Crystal record: KIrSe2 (P-3m1)

The starting structure is a calculated one from the Open Quantum Materials Database.

Our DFT code relaxed the cell in r2SCAN, with our DFT code's soft PAW datasets, plane waves to 500 eV, Gaussian smearing of 0.02 eV. A copy was also relaxed with the hybrid HSE06 (VASP) and PBEsol (our DFT code).

Computing times, on virtual CPUs of a shared AMD EPYC server
Method | k-points | One run
r2SCAN (our DFT code) | 10×10×5 | 28 s on 1 CPU
PBEsol (our DFT code) | 10×10×5 | 21 s on 1 CPU
r2SCAN+D3(BJ)-ATM (our DFT code) | 10×10×5 | 22 s on 1 CPU
TM (VASP) | 10×10×5 | not given
PBEsol0 (our DFT code) | 5×5×3 | 33 s on 1 CPU
HSE06 (VASP) | 5×5×3 | not given
RPA@r2SCAN (VASP) | n/a | not given
One run is the wall time to compute the 4-atom cell from scratch, at fixed geometry with those k-points, plus any analysis of its bands, orbitals and charges, which differs between methods. Semilocal runs correct the energies, forces and stresses of PBEsol0 (our DFT code) and HSE06 (VASP) for a coarse k-mesh, and a single run's time leaves them out. The RPA's time for a cell covers about twenty starts of its program, on the primitive cell and several k-meshes, which count as one run.

Spin-orbit coupling is left out of the properties listed below, though the crystal holds Ir. The HSE06 k-mesh is coarse, which can put its gap about 0.05 eV off.

data_KIrSe2
_symmetry_space_group_name_H-M 'P-3m1'
_symmetry_Int_Tables_number 164
_cell_length_a 3.857
_cell_length_b 3.857
_cell_length_c 7.195
_cell_angle_alpha 90
_cell_angle_beta 90
_cell_angle_gamma 120
loop_
_atom_site_label
_atom_site_fract_x
_atom_site_fract_y
_atom_site_fract_z
K1 0 0 0
Se1 0.3333 0.6667 0.3322
Ir1 0 0 0.5

Property | Method and value
Band gap (eV) | r2SCAN gives 1.29, HSE06 gives 2.01, PBEsol gives 0.92
Formation energy (eV/atom) | r2SCAN gives −0.772, HSE06 gives −0.820, PBEsol gives −0.635
Volume per atom (Å³) | r2SCAN gives 23.18, HSE06 gives 23.13, PBEsol gives 22.74
Mean static permittivity | r2SCAN gives 10.3
Bulk modulus (GPa) | PBEsol gives 63
Harmonic-mean electron mass (m_e) | r2SCAN gives 0.375, HSE06 gives 0.356, PBEsol gives 0.347

In r2SCAN the gap is indirect; the valence edge is mainly Ir d and Se p. The hybrid PBEsol0 in our DFT code disagrees on the band gap, giving 2.67 eV.

At 0 K, r2SCAN finds no imaginary vibration at the zone centre. The RPA's numerical error is about 5 meV per atom in a crystal with a clear gap and 15 in one without, or at times three times that, so it doesn't resolve smaller differences. In RPA@r2SCAN (VASP), at the r2SCAN geometry, this crystal's formation energy from the elements is −0.750 eV/atom.